Trigonal InGa3Se2S2 from first principles

This crystal was modelled from In2SeS (P-6m2; itself made from InSe by substitution) by replacing 75% of the In by Ga in an ordered pattern.

How was it computed?
We optimised the atoms and lattice with plane-wave PBE+D3(BJ) in GPAW, keeping the symmetry. We then ran the hybrid HSE06@PBE (GPAW) on the result. For comparison we relaxed it with the machine-learned potential PET-OMat-S+D3(BJ).

Computing times, on virtual CPUs of a shared server
Method | k-points | One run
PBE+D3(BJ) (GPAW) | 7×7×2 | 82 s on 2 CPUs
revTPSS (VASP) | 7×7×2 | not given
HSE06@PBE (GPAW) | 4×4×1 | 47 s on 2 CPUs
PET-OMat-S+D3(BJ) | n/a | under 1 s on 1 CPU
One run is the wall time to compute the 8-atom cell from scratch, at fixed geometry with those k-points, plus any analysis of its bands, orbitals and charges, which differs between methods.

The formation energy's elemental references include the S8 molecule.

Where are the atoms?
data_InGa3Se2S2
_symmetry_space_group_name_H-M 'P3m1'
_symmetry_Int_Tables_number 156
_cell_length_a 3.747
_cell_length_b 3.747
_cell_length_c 15.941
_cell_angle_alpha 90
_cell_angle_beta 90
_cell_angle_gamma 120
loop_
_atom_site_label
_atom_site_fract_x
_atom_site_fract_y
_atom_site_fract_z
S1 0.3333 0.6667 0.8569
S2 0.3333 0.6667 0.1403
Se1 0 0 0.3329
Se2 0 0 0.6623
Ga1 0 0 0.0759
Ga2 0.3333 0.6667 0.5868
In1 0.3333 0.6667 0.4232
Ga3 0 0 0.9216

What does the calculation predict?
Method | Band gap (eV) | Formation energy (eV/atom) | Volume per atom (Å³) | Bulk modulus (GPa)
PBE+D3(BJ) | 0.84 | −0.593 | 24.23 | n/a
HSE06@PBE | 1.58 | n/a | n/a | n/a
PET-OMat-S+D3(BJ) | n/a | −0.581 | 24.18 | 29

In PBE+D3(BJ) the gap is direct; the valence edge is mainly S p and Se p; the conduction edge is mainly Ga s and S s.

What is known of its stability?
At 0 K, PET-OMat-S+D3(BJ) finds no imaginary vibration in a supercell of 32 atoms. Its PBE+D3(BJ) energy of mixing from In2SeS and Ga2SeS in the P-6m2 structure is +21 meV/atom.